Relaxed structures: Ga3PAs2

The P and As atoms of Ga3PAs2 were arranged in different patterns on the sites that they share. All patterns used one cell of 12 atoms with 6 of these sites, and the atoms and the lattice relaxed.

Ga3PAs2 (C2/m), C2/m order with 56% unlike pairs, relaxed in PBEsol (our DFT code):
{"group": "C2/m", "cell": {"a": 6.343, "b": 11.221, "c": 3.654, "beta": 124.3}, "sites": [["As", "4g", 0, 0.1694, 0], ["Ga", "2c", 0, 0, 0.5], ["Ga", "4h", 0, 0.3445, 0.5], ["P", "2b", 0, 0.5, 0]]}

Ga3PAs2 (C2/m), C2/m order with 56% unlike pairs, relaxed in BEEF-vdW (VASP):
{"group": "C2/m", "cell": {"a": 6.477, "b": 11.546, "c": 3.709, "beta": 124.17}, "sites": [["As", "4g", 0, 0.169, 0], ["Ga", "2c", 0, 0, 0.5], ["Ga", "4h", 0, 0.3472, 0.5], ["P", "2b", 0, 0.5, 0]]}

Ga3PAs2 (C2/c), unstable to distortion according to a learned potential, relaxed in PBEsol (our DFT code):
{"group": "C2/c", "cell": {"a": 6.473, "b": 11.072, "c": 6.356, "beta": 109.39}, "sites": [["As", "4e", 0, 0.2526, 0.75], ["As", "4e", 0, 0.4179, 0.25], ["Ga", "4d", 0.25, 0.25, 0.5], ["Ga", "8f", 0.2302, 0.0781, 0.9971], ["P", "4e", 0, 0.0855, 0.25]]}

Ga3PAs2 (C2/c), unstable to distortion according to a learned potential, relaxed in BEEF-vdW (VASP):
{"group": "C2/c", "cell": {"a": 6.576, "b": 11.625, "c": 6.514, "beta": 110.11}, "sites": [["As", "4e", 0, 0.233, 0.75], ["As", "4e", 0, 0.4256, 0.25], ["Ga", "4d", 0.25, 0.25, 0.5], ["Ga", "8f", 0.2191, 0.0682, 0.9929], ["P", "4e", 0, 0.0936, 0.25]]}

Ga3PAs2 (C2/m), C2/m order with 50% unlike pairs, unstable to distortion according to a learned potential, relaxed in PBEsol (our DFT code):
{"group": "C2/m", "cell": {"a": 6.374, "b": 11.027, "c": 6.465, "beta": 109.02}, "sites": [["As", "2a", 0, 0, 0], ["As", "2d", 0, 0.5, 0.5], ["As", "4h", 0, 0.1642, 0.5], ["Ga", "4i", 0.2321, 0.5, 0.2347], ["Ga", "8j", 0.247, 0.328, 0.761], ["P", "4g", 0, 0.3329, 0]]}

Ga3PAs2 (C2/m), C2/m order with 50% unlike pairs, unstable to distortion according to a learned potential, relaxed in BEEF-vdW (VASP):
{"group": "C2/m", "cell": {"a": 6.509, "b": 11.277, "c": 6.615, "beta": 109.05}, "sites": [["As", "2a", 0, 0, 0], ["As", "2d", 0, 0.5, 0.5], ["As", "4h", 0, 0.1649, 0.5], ["Ga", "4i", 0.2282, 0.5, 0.2307], ["Ga", "8j", 0.2457, 0.327, 0.7624], ["P", "4g", 0, 0.333, 0]]}
